Computed properties of ZrPSe (Immm)

The starting structure is a calculated one from the Alexandria database (agm002179041).

We optimised the atoms and lattice with plane-wave r2SCAN in our DFT code, keeping the symmetry. For comparison we relaxed it with PBEsol (our DFT code), the machine-learned potential PET-OMat-S and LDA (GPAW).

Computing times, on virtual CPUs of a shared AMD EPYC server
Method | k-points | One run
r2SCAN (our DFT code) | 10×10×10 | 1.7 min on 1 CPU
r2SCAN (VASP) | 10×10×10 | not given
PBEsol (our DFT code) | 10×10×10 | 58 s on 1 CPU
LDA (GPAW) | 10×10×10 | not given
r2SCAN+SOC (our DFT code) | 10×10×10 | 2.1 min on 2 CPUs
HISS (our DFT code) | 10×10×10 | 59 s on 12 CPUs
HSE06 (our DFT code) | 10×10×10 | 46 s on 12 CPUs
PET-OMat-S | n/a | under 1 s on 1 CPU
One run is the wall time to compute the 6-atom cell from scratch, at fixed geometry with those k-points, plus any analysis of its bands, orbitals and charges, which differs between methods.

The formation energy's elemental references include orthorhombic P. The density of states is a broadened average over interpolated bands, and can be 20% or more from the value at the Fermi level itself.

The crystal is orthorhombic (Immm). Its primitive cell in extended XYZ format, in Å:
6
Lattice="-3.6022 0 0 0 5.0386 0 1.8011 -2.5193 -6.4089" pbc="T T T"
P 0 1.148 0
P 0 3.891 0
Se 0 2.519 -3.696
Se -1.801 0 -2.713
Zr -1.801 2.519 -1.623
Zr 0 0 -4.786

Property | r2SCAN | PBEsol | PET-OMat-S | LDA
Formation energy (eV/atom) | −1.310 | −1.240 | −1.122 | −1.279
Volume per atom (Å³) | 19.39 | 18.64 | 19.45 | 18.23
Bulk modulus (GPa) | n/a | 118 | 100 | n/a
Density of states at E_F (states/eV per atom) | 0.17 | 0.14 | n/a | 0.14
Shear modulus (GPa) | n/a | 77 | 59 | n/a
Debye temperature from elasticity (K) | n/a | 446 | 395 | n/a
Highest phonon at Γ (cm⁻¹) | 356 | 363 | 304 | n/a

It has no band gap in r2SCAN, and the states at the Fermi level are mainly Zr d, P p and Se p. It has none in HISS or HSE06 either.

At 0 K, r2SCAN finds no imaginary vibration at the zone centre.